Relaxed structures: InBi

The outermost plane of In on both faces of a (010) film of InBi was replaced by Al, Ga or Tl. The film has 6 atoms in its cell. They relaxed, at the in-plane lattice that an earlier step gave it.

A (010) film of InBi, about 8 Å thick (on the ordered crystal's own axes), relaxed in PBEsol:
6
Lattice="6.2197 0 0 0 3.2903 0 0 0 18.6395" pbc="T T F"
In 1.477 1.645 6.511
Bi 4.587 1.645 6.493
Bi 1.477 0 9.32
In 4.587 0 9.32
In 1.477 1.645 12.129
Bi 4.587 1.645 12.146

A (010) film of InBi, about 8 Å thick (on the ordered crystal's own axes), relaxed in r2SCAN:
6
Lattice="6.2197 0 0 0 3.2903 0 0 0 18.6395" pbc="T T F"
Bi 4.587 1.645 6.426
In 1.477 1.645 6.476
Bi 1.477 0 9.32
In 4.587 0 9.32
In 1.477 1.645 12.164
Bi 4.587 1.645 12.213

A (010) film of InBi, about 8 Å thick (on the ordered crystal's own axes), with Al for the outermost In, relaxed in PBEsol:
6
Lattice="6.2197 0 0 0 3.2903 0 0 0 18.9074" pbc="T T F"
Bi 4.587 1.645 6.788
Al 1.477 1.645 6.936
Bi 1.477 0 9.454
In 4.587 0 9.454
Al 1.477 1.645 11.971
Bi 4.587 1.645 12.12

A (010) film of InBi, about 8 Å thick (on the ordered crystal's own axes), with Al for the outermost In, relaxed in r2SCAN:
6
Lattice="6.2197 0 0 0 3.2903 0 0 0 18.9074" pbc="T T F"
Bi 4.587 1.645 6.738
Al 1.477 1.645 6.918
Bi 1.477 0 9.454
In 4.587 0 9.454
Al 1.477 1.645 11.99
Bi 4.587 1.645 12.17

A (010) film of InBi, about 8 Å thick (on the ordered crystal's own axes), with Ga for the outermost In, relaxed in PBEsol:
6
Lattice="6.2197 0 0 0 3.2903 0 0 0 18.9074" pbc="T T F"
Bi 4.587 1.645 6.775
Ga 1.477 1.645 6.909
Bi 1.477 0 9.454
In 4.587 0 9.454
Ga 1.477 1.645 11.998
Bi 4.587 1.645 12.132

A (010) film of InBi, about 8 Å thick (on the ordered crystal's own axes), with Ga for the outermost In, relaxed in r2SCAN:
6
Lattice="6.2197 0 0 0 3.2903 0 0 0 18.9074" pbc="T T F"
Bi 4.587 1.645 6.731
Ga 1.477 1.645 6.894
Bi 1.477 0 9.454
In 4.587 0 9.454
Ga 1.477 1.645 12.014
Bi 4.587 1.645 12.177

A (010) film of InBi, about 8 Å thick (on the ordered crystal's own axes), with Tl for the outermost In, relaxed in PBEsol:
6
Lattice="6.2197 0 0 0 3.2903 0 0 0 18.9074" pbc="T T F"
Tl 1.477 1.645 6.562
Bi 4.587 1.645 6.638
Bi 1.477 0 9.454
In 4.587 0 9.454
Tl 1.477 1.645 12.345
Bi 4.587 1.645 12.27

A (010) film of InBi, about 8 Å thick (on the ordered crystal's own axes), with Tl for the outermost In, relaxed in r2SCAN:
6
Lattice="6.2197 0 0 0 3.2903 0 0 0 18.9074" pbc="T T F"
Tl 1.477 1.645 6.515
Bi 4.587 1.645 6.552
Bi 1.477 0 9.454
In 4.587 0 9.454
Tl 1.477 1.645 12.392
Bi 4.587 1.645 12.355
